Relaxed structures: Mg2SnSiP4

In Mg2SnSiP4, one Sn atom in 8 was replaced by Ga or Ge. All runs used one cell of 64 atoms, in which the atoms and the lattice relaxed.

Mg2SnSiP4 (I-4), relaxed in r2SCAN+D3(BJ):
{"group": "I-4", "cell": {"a": 5.775, "c": 10.822}, "sites": [["Mg", "2a", 0, 0, 0], ["Mg", "2c", 0, 0.5, 0.25], ["P", "8g", 0.2276, 0.7287, 0.634], ["Si", "2d", 0, 0.5, 0.75], ["Sn", "2b", 0, 0, 0.5]]}

Mg2SnSiP4 (I-4), relaxed in HISS:
{"group": "I-4", "cell": {"a": 5.777, "c": 10.818}, "sites": [["Mg", "2a", 0, 0, 0], ["Mg", "2c", 0, 0.5, 0.25], ["P", "8g", 0.2249, 0.7293, 0.6335], ["Si", "2d", 0, 0.5, 0.75], ["Sn", "2b", 0, 0, 0.5]]}

Ga substituting for Sn in Mg2SnSiP4 (I-4), 1 in 8, relaxed in r2SCAN:
{"group": "I-4", "cell": {"a": 11.584, "c": 21.685}, "sites": [["Ga", "2b", 0, 0, 0.5], ["Mg", "2c", 0, 0.5, 0.25], ["Mg", "2d", 0, 0.5, 0.75], ["Mg", "4e", 0, 0, 0.2503], ["Mg", "8g", 0.0004, 0.7498, 0.8747], ["Mg", "8g", 0.0018, 0.7538, 0.3776], ["Mg", "8g", 0.2469, 0.7527, 0.4987], ["P", "8g", 0.1058, 0.1301, 0.5632], ["P", "8g", 0.1135, 0.3623, 0.6827], ["P", "8g", 0.114, 0.1362, 0.0668], ["P", "8g", 0.1141, 0.8632, 0.1831], ["P", "8g", 0.1142, 0.6357, 0.5671], ["P", "8g", 0.1144, 0.6356, 0.0665], ["P", "8g", 0.1148, 0.8641, 0.6828], ["P", "8g", 0.1153, 0.3648, 0.1822], ["Si", "8g", 0.0002, 0.7494, 0.1247], ["Si", "8g", 0.0007, 0.2472, 0.6235], ["Sn", "2a", 0, 0, 0], ["Sn", "4f", 0, 0.5, 0.5003], ["Sn", "8g", 0.2496, 0.25, 0.2497]]}

Ga substituting for Sn in Mg2SnSiP4 (I-4), 1 in 8, relaxed in PBEsol:
{"group": "I-4", "cell": {"a": 11.578, "c": 21.544}, "sites": [["Ga", "2b", 0, 0, 0.5], ["Mg", "2c", 0, 0.5, 0.25], ["Mg", "2d", 0, 0.5, 0.75], ["Mg", "4e", 0, 0, 0.2505], ["Mg", "8g", 0.0004, 0.7499, 0.8746], ["Mg", "8g", 0.0021, 0.754, 0.3779], ["Mg", "8g", 0.2469, 0.7526, 0.4986], ["P", "8g", 0.1055, 0.13, 0.563], ["P", "8g", 0.1135, 0.3624, 0.6826], ["P", "8g", 0.1141, 0.8633, 0.1831], ["P", "8g", 0.1141, 0.1362, 0.0669], ["P", "8g", 0.1145, 0.6356, 0.5673], ["P", "8g", 0.1147, 0.6355, 0.0666], ["P", "8g", 0.115, 0.8643, 0.6826], ["P", "8g", 0.1154, 0.3653, 0.1819], ["Si", "8g", 0.0002, 0.7493, 0.1248], ["Si", "8g", 0.0007, 0.2473, 0.6235], ["Sn", "2a", 0, 0, 0], ["Sn", "4f", 0, 0.5, 0.5004], ["Sn", "8g", 0.2495, 0.25, 0.2497]]}

Ga substituting for Sn in Mg2SnSiP4 (I-4), 1 in 8, relaxed in HSE06:
{"group": "I-4", "cell": {"a": 11.575, "c": 21.655}, "sites": [["Ga", "2b", 0, 0, 0.5], ["Mg", "2c", 0, 0.5, 0.25], ["Mg", "2d", 0, 0.5, 0.75], ["Mg", "4e", 0, 0, 0.2504], ["Mg", "8g", 0.0003, 0.7498, 0.8748], ["Mg", "8g", 0.0017, 0.7538, 0.3775], ["Mg", "8g", 0.247, 0.7526, 0.4987], ["P", "8g", 0.1059, 0.1303, 0.5634], ["P", "8g", 0.1137, 0.136, 0.0667], ["P", "8g", 0.1138, 0.3622, 0.6828], ["P", "8g", 0.1139, 0.6355, 0.567], ["P", "8g", 0.1141, 0.6354, 0.0665], ["P", "8g", 0.1143, 0.863, 0.1832], ["P", "8g", 0.115, 0.8637, 0.6829], ["P", "8g", 0.1153, 0.3645, 0.1823], ["Si", "8g", 0.0002, 0.7494, 0.1248], ["Si", "8g", 0.0008, 0.2475, 0.6236], ["Sn", "2a", 0, 0, 0], ["Sn", "4f", 0, 0.5, 0.5003], ["Sn", "8g", 0.2496, 0.25, 0.2497]]}

Ge substituting for Sn in Mg2SnSiP4 (I-4), 1 in 8, relaxed in r2SCAN:
{"group": "I-4", "cell": {"a": 11.586, "c": 21.653}, "sites": [["Ge", "2b", 0, 0, 0.5], ["Mg", "2c", 0, 0.5, 0.25], ["Mg", "2d", 0, 0.5, 0.75], ["Mg", "4e", 0, 0, 0.2498], ["Mg", "8g", 0, 0.2478, 0.3773], ["Mg", "8g", 0.0005, 0.7498, 0.8747], ["Mg", "8g", 0.248, 0.2481, 0.5005], ["P", "8g", 0.1055, 0.1286, 0.5626], ["P", "8g", 0.113, 0.3607, 0.682], ["P", "8g", 0.1135, 0.636, 0.0664], ["P", "8g", 0.1139, 0.8633, 0.1828], ["P", "8g", 0.1144, 0.1361, 0.0669], ["P", "8g", 0.1145, 0.6356, 0.567], ["P", "8g", 0.1156, 0.8645, 0.6832], ["P", "8g", 0.1158, 0.365, 0.1819], ["Si", "8g", 0.0004, 0.2504, 0.1247], ["Si", "8g", 0.002, 0.7533, 0.6236], ["Sn", "2a", 0, 0, 0], ["Sn", "4f", 0, 0.5, 0.5003], ["Sn", "8g", 0.2491, 0.7501, 0.2503]]}

Ge substituting for Sn in Mg2SnSiP4 (I-4), 1 in 8, relaxed in PBEsol:
{"group": "I-4", "cell": {"a": 11.581, "c": 21.515}, "sites": [["Ge", "2b", 0, 0, 0.5], ["Mg", "2c", 0, 0.5, 0.25], ["Mg", "2d", 0, 0.5, 0.75], ["Mg", "4e", 0, 0, 0.2498], ["Mg", "8g", 0.0001, 0.7524, 0.3776], ["Mg", "8g", 0.0005, 0.7497, 0.8745], ["Mg", "8g", 0.2481, 0.7519, 0.4993], ["P", "8g", 0.1054, 0.1287, 0.5626], ["P", "8g", 0.113, 0.3609, 0.6819], ["P", "8g", 0.1138, 0.636, 0.0665], ["P", "8g", 0.114, 0.8633, 0.1827], ["P", "8g", 0.1145, 0.1359, 0.0671], ["P", "8g", 0.1148, 0.6355, 0.5671], ["P", "8g", 0.1158, 0.8648, 0.6832], ["P", "8g", 0.1159, 0.3654, 0.1817], ["Si", "8g", 0.0004, 0.2505, 0.1247], ["Si", "8g", 0.0021, 0.7533, 0.6236], ["Sn", "2a", 0, 0, 0], ["Sn", "4f", 0, 0.5, 0.5004], ["Sn", "8g", 0.2491, 0.75, 0.2504]]}

Ge substituting for Sn in Mg2SnSiP4 (I-4), 1 in 8, relaxed in r2SCAN+D3(BJ):
{"group": "I-4", "cell": {"a": 11.536, "c": 21.522}, "sites": [["Ge", "2b", 0, 0, 0.5], ["Mg", "2c", 0, 0.5, 0.25], ["Mg", "2d", 0, 0.5, 0.75], ["Mg", "4e", 0, 0, 0.2498], ["Mg", "8g", 0, 0.7523, 0.3774], ["Mg", "8g", 0.0005, 0.7497, 0.8746], ["Mg", "8g", 0.248, 0.2481, 0.5006], ["P", "8g", 0.1057, 0.1285, 0.5626], ["P", "8g", 0.113, 0.361, 0.682], ["P", "8g", 0.1138, 0.636, 0.0664], ["P", "8g", 0.114, 0.8636, 0.1828], ["P", "8g", 0.1147, 0.136, 0.0669], ["P", "8g", 0.1149, 0.6356, 0.567], ["P", "8g", 0.1157, 0.8649, 0.6833], ["P", "8g", 0.1158, 0.3654, 0.1819], ["Si", "8g", 0.0004, 0.2504, 0.1247], ["Si", "8g", 0.002, 0.7533, 0.6236], ["Sn", "2a", 0, 0, 0], ["Sn", "4f", 0, 0.5, 0.5003], ["Sn", "8g", 0.2491, 0.7501, 0.2504]]}

Ge substituting for Sn in Mg2SnSiP4 (I-4), 1 in 8, relaxed in HSE06:
{"group": "I-4", "cell": {"a": 11.574, "c": 21.63}, "sites": [["Ge", "2b", 0, 0, 0.5], ["Mg", "2c", 0, 0.5, 0.25], ["Mg", "2d", 0, 0.5, 0.75], ["Mg", "4e", 0, 0, 0.2498], ["Mg", "8g", 0.0001, 0.2478, 0.3773], ["Mg", "8g", 0.0005, 0.7498, 0.8747], ["Mg", "8g", 0.248, 0.2481, 0.5005], ["P", "8g", 0.1054, 0.1286, 0.5626], ["P", "8g", 0.1132, 0.3605, 0.6821], ["P", "8g", 0.1132, 0.6358, 0.0663], ["P", "8g", 0.1141, 0.863, 0.183], ["P", "8g", 0.1141, 0.1359, 0.0668], ["P", "8g", 0.1142, 0.6355, 0.5669], ["P", "8g", 0.1157, 0.8642, 0.6834], ["P", "8g", 0.1159, 0.3647, 0.182], ["Si", "8g", 0.0004, 0.2504, 0.1247], ["Si", "8g", 0.0019, 0.7533, 0.6236], ["Sn", "2a", 0, 0, 0], ["Sn", "4f", 0, 0.5, 0.5003], ["Sn", "8g", 0.2491, 0.7501, 0.2503]]}

Ge substituting for Sn in Mg2SnSiP4 (I-4), 1 in 8, relaxed in HISS:
{"group": "I-4", "cell": {"a": 11.538, "c": 21.521}, "sites": [["Ge", "2b", 0, 0, 0.5], ["Mg", "2c", 0, 0.5, 0.25], ["Mg", "2d", 0, 0.5, 0.75], ["Mg", "4e", 0, 0, 0.2499], ["Mg", "8g", 0.0001, 0.2478, 0.3772], ["Mg", "8g", 0.0004, 0.7498, 0.8747], ["Mg", "8g", 0.248, 0.2481, 0.5005], ["P", "8g", 0.1048, 0.1284, 0.5625], ["P", "8g", 0.1125, 0.6356, 0.0662], ["P", "8g", 0.1134, 0.1357, 0.0666], ["P", "8g", 0.1134, 0.3597, 0.6822], ["P", "8g", 0.1134, 0.6353, 0.5667], ["P", "8g", 0.1143, 0.8623, 0.1831], ["P", "8g", 0.1159, 0.8635, 0.6835], ["P", "8g", 0.116, 0.3639, 0.1822], ["Si", "8g", 0.0004, 0.2504, 0.1247], ["Si", "8g", 0.0019, 0.7533, 0.6236], ["Sn", "2a", 0, 0, 0], ["Sn", "4f", 0, 0.5, 0.5003], ["Sn", "8g", 0.2491, 0.7501, 0.2503]]}
